Crystal record: SrCo4RhP2 (Immm)

SrCo4RhP2 was modelled from SrRh5P2 (Immm) by replacing 80% of the Rh by Co in an ordered pattern.

Structure relaxed by r2SCAN in a DFT program. Relaxed separately: PBEsol and the machine-learned potential PET-OMat-S.

Computing times, on virtual CPUs of a shared AMD EPYC server
Method | k-points | One run
r2SCAN | 11×11×11 | 3 min on 1 CPU
PBEsol | 11×11×11 | 85 s on 1 CPU
r2SCAN (second run) | 11×11×11 | 1.9 min on 1 CPU
PET-OMat-S | n/a | under 1 s on 1 CPU
PBEsol+DMFT (w2dynamics) | 10×10×10 | not given
One run is the wall time to compute the 8-atom cell from scratch, at fixed geometry with those k-points, plus any analysis of its bands, orbitals and charges, which differs between methods. DMFT's k-points and times are for primitive cells, which can have fewer atoms, and one run covers its bands and all the iterations of its loop.

The properties listed below are for a state with no moment on Co. The formation energy's elemental references include orthorhombic P. The density of states is a broadened average over interpolated bands, and can be 20% or more from the value at the Fermi level itself.

Property | Method and value
Formation energy (eV/atom) | r2SCAN gives −0.390, PBEsol gives −0.530, PET-OMat-S gives −0.480
Volume per atom (Å³) | r2SCAN gives 13.76, PBEsol gives 13.46, PET-OMat-S gives 14.05
Bulk modulus (GPa) | r2SCAN gives 146, PBEsol gives 155, PET-OMat-S gives 126
Density of states within 0.4 eV of E_F (states/eV per atom) | r2SCAN gives 0.98, PBEsol gives 1.11
Shear modulus (GPa) | r2SCAN gives 83, PBEsol gives 85, PET-OMat-S gives 69
Debye temperature from elasticity (K) | r2SCAN gives 465, PBEsol gives 469, PET-OMat-S gives 424

It has no band gap in r2SCAN, and the states at the Fermi level are mainly Co d. Dynamical mean-field theory (PBEsol+DMFT in w2dynamics; U = 7.3 eV and J = 0.88 eV on Co d; U = 4.5 eV and J = 0.67 eV on Rh d; a static U of 2 eV on P p) describes the paramagnet at 600 K. Such results depend on U and J, and some true Mott insulators stay metals. The paramagnet is a Fermi liquid. It has a mass enhancement of 1.6 and no large unscreened d moment.

At 0 K, PBEsol finds no imaginary vibration at the zone centre. Its r2SCAN energy of mixing from SrRh5P2 and SrCo5P2 in the Immm structure is −10 meV/atom.

The crystal is orthorhombic, Immm (No. 71), with a = 3.585 Å, b = 6.393 Å, c = 9.607 Å. Its sites are P 4j (0, 1/2, 0.238); Sr 2a (0, 0, 0); Rh 2d (0, 1/2, 0); Co 8l (0, 0.186, 0.332).